Relaxed structures: InAl2As3

One point defect at a time was put into InAl2As3: Al vacancy (site 2 of 2); In vacancy; Li interstitial. The perfect cell has 24 atoms. Its lattice was held, and the atoms relaxed.

InAl2As3 (P3m1), relaxed in LDA (GPAW):
{"group": "P3m1", "cell": {"a": 4.073, "c": 9.983}, "sites": [["Al", "1a", 0, 0, 0.9948], ["Al", "1b", "1/3", "2/3", 0.673], ["As", "1a", 0, 0, 0.7498], ["As", "1b", "1/3", "2/3", 0.4301], ["As", "1c", "2/3", "1/3", 0.0709], ["In", "1c", "2/3", "1/3", 0.3314]]}

A neutral Al vacancy (site 2 of 2) in InAl2As3 (P3m1), 24-atom cell, spin-polarized, relaxed in LDA (GPAW):
{"group": "P3m1", "cell": {"a": 8.146, "c": 9.983}, "sites": [["Al", "1b", "1/3", "2/3", 0.0056], ["Al", "3d", 0.0054, 0.5027, 0.3448], ["Al", "3d", 0.331, 0.1655, 0.0141], ["As", "1a", 0, 0, 0.3648], ["As", "1b", "1/3", "2/3", 0.2548], ["As", "1c", "2/3", "1/3", 0.9397], ["As", "3d", 0.0117, 0.5059, 0.5877], ["As", "3d", 0.1649, 0.3299, 0.9347], ["As", "3d", 0.3327, 0.1663, 0.2618], ["In", "1c", "2/3", "1/3", 0.6697], ["In", "3d", 0.1394, 0.2787, 0.6696]]}

A neutral In vacancy in InAl2As3 (P3m1), 24-atom cell, relaxed in LDA (GPAW):
{"group": "P3m1", "cell": {"a": 8.146, "c": 9.983}, "sites": [["Al", "1b", "1/3", "2/3", 0.3216], ["Al", "1c", "2/3", "1/3", 0.0095], ["Al", "3d", 0.1622, 0.3244, 0.9974], ["Al", "3d", 0.3289, 0.1645, 0.3367], ["As", "1a", 0, 0, 0.9065], ["As", "1b", "1/3", "2/3", 0.5687], ["As", "1c", "2/3", "1/3", 0.261], ["As", "3d", 0.1647, 0.3295, 0.2478], ["As", "3d", 0.2757, 0.1379, 0.5835], ["As", "3d", 0.5002, 0.0004, 0.9274], ["In", "3d", 0.5063, 0.0126, 0.662]]}

A neutral Li interstitial in InAl2As3 (P3m1), 24-atom cell, relaxed in LDA (GPAW):
{"group": "P3m1", "cell": {"a": 8.146, "c": 9.983}, "sites": [["Al", "1a", 0, 0, 0.008], ["Al", "1c", "2/3", "1/3", 0.331], ["Al", "3d", 0.1695, 0.339, 0.3291], ["Al", "3d", 0.501, 0.002, 0.0122], ["As", "1a", 0, 0, 0.2542], ["As", "1b", "1/3", "2/3", 0.9427], ["As", "1c", "2/3", "1/3", 0.5736], ["As", "3d", 0.1691, 0.3382, 0.5755], ["As", "3d", 0.3337, 0.1669, 0.9378], ["As", "3d", 0.5008, 0.0015, 0.256], ["In", "1b", "1/3", "2/3", 0.6856], ["In", "3d", 0.3386, 0.1693, 0.6789], ["Li", "1a", 0, 0, 0.5047]]}
